Relaxed structures: ThPb

The crystal structure of ThPb was changed from P4/mmm to CsCl type, I41/amd or CuPt type. The composition was held, and the atoms and the lattice relaxed within each structure's symmetry.

ThPb (P4/mmm), unstable to distortion according to a learned potential, relaxed in r2SCAN (our DFT code):
{"group": "P4/mmm", "cell": {"a": 3.638, "c": 4.55}, "sites": [["Pb", "1a", 0, 0, 0], ["Th", "1d", 0.5, 0.5, 0.5]]}

ThPb (P4/mmm), unstable to distortion according to a learned potential, relaxed in PBEsol (VASP):
{"group": "P4/mmm", "cell": {"a": 3.591, "c": 4.489}, "sites": [["Pb", "1a", 0, 0, 0], ["Th", "1d", 0.5, 0.5, 0.5]]}

ThPb (P4/mmm), unstable to distortion according to a learned potential, relaxed in PBEsol+SOC (our DFT code):
{"group": "P4/mmm", "cell": {"a": 3.615, "c": 4.403}, "sites": [["Pb", "1a", 0, 0, 0], ["Th", "1d", 0.5, 0.5, 0.5]]}

ThPb (P4/mmm), unstable to distortion according to a learned potential, relaxed in r2SCAN+SOC (our DFT code):
{"group": "P4/mmm", "cell": {"a": 3.663, "c": 4.466}, "sites": [["Pb", "1a", 0, 0, 0], ["Th", "1d", 0.5, 0.5, 0.5]]}

ThPb (Pm-3m), unstable to distortion according to a learned potential, relaxed in r2SCAN (our DFT code):
{"group": "Pm-3m", "cell": {"a": 3.933}, "sites": [["Pb", "1b", 0.5, 0.5, 0.5], ["Th", "1a", 0, 0, 0]]}

ThPb (Pm-3m), unstable to distortion according to a learned potential, relaxed in PBEsol (VASP):
{"group": "Pm-3m", "cell": {"a": 3.881}, "sites": [["Pb", "1b", 0.5, 0.5, 0.5], ["Th", "1a", 0, 0, 0]]}

ThPb (Pm-3m), unstable to distortion according to a learned potential, relaxed in PBEsol+SOC (our DFT code):
{"group": "Pm-3m", "cell": {"a": 3.87}, "sites": [["Pb", "1b", 0.5, 0.5, 0.5], ["Th", "1a", 0, 0, 0]]}

ThPb (Pm-3m), unstable to distortion according to a learned potential, relaxed in r2SCAN+SOC (our DFT code):
{"group": "Pm-3m", "cell": {"a": 3.923}, "sites": [["Pb", "1b", 0.5, 0.5, 0.5], ["Th", "1a", 0, 0, 0]]}

ThPb (I41/amd), relaxed in r2SCAN (our DFT code):
{"group": "I4_1/amd", "origin": 2, "cell": {"a": 4.683, "c": 11.231}, "sites": [["Pb", "4a", 0, 0.25, 0.875], ["Th", "4b", 0, 0.25, 0.375]]}

ThPb (I41/amd), relaxed in PBEsol (VASP):
{"group": "I4_1/amd", "origin": 2, "cell": {"a": 4.651, "c": 10.884}, "sites": [["Pb", "4a", 0, 0.25, 0.875], ["Th", "4b", 0, 0.25, 0.375]]}

ThPb (I41/amd), relaxed in PBEsol+SOC (our DFT code):
{"group": "I4_1/amd", "origin": 2, "cell": {"a": 4.631, "c": 10.931}, "sites": [["Pb", "4a", 0, 0.25, 0.875], ["Th", "4b", 0, 0.25, 0.375]]}

ThPb (I41/amd), relaxed in r2SCAN+SOC (our DFT code):
{"group": "I4_1/amd", "origin": 2, "cell": {"a": 4.665, "c": 11.289}, "sites": [["Pb", "4a", 0, 0.25, 0.875], ["Th", "4b", 0, 0.25, 0.375]]}

ThPb (R-3m), relaxed in r2SCAN (our DFT code):
{"group": "R-3m", "cell": {"a": 3.539, "c": 16.788}, "sites": [["Pb", "3b", 0, 0, 0.5], ["Th", "3a", 0, 0, 0]]}

ThPb (R-3m), relaxed in PBEsol (VASP):
{"group": "R-3m", "cell": {"a": 3.492, "c": 16.57}, "sites": [["Pb", "3b", 0, 0, 0.5], ["Th", "3a", 0, 0, 0]]}

ThPb (R-3m), relaxed in PBEsol+SOC (our DFT code):
{"group": "R-3m", "cell": {"a": 3.512, "c": 16.331}, "sites": [["Pb", "3b", 0, 0, 0.5], ["Th", "3a", 0, 0, 0]]}

ThPb (R-3m), relaxed in r2SCAN+SOC (our DFT code):
{"group": "R-3m", "cell": {"a": 3.566, "c": 16.533}, "sites": [["Pb", "3b", 0, 0, 0.5], ["Th", "3a", 0, 0, 0]]}
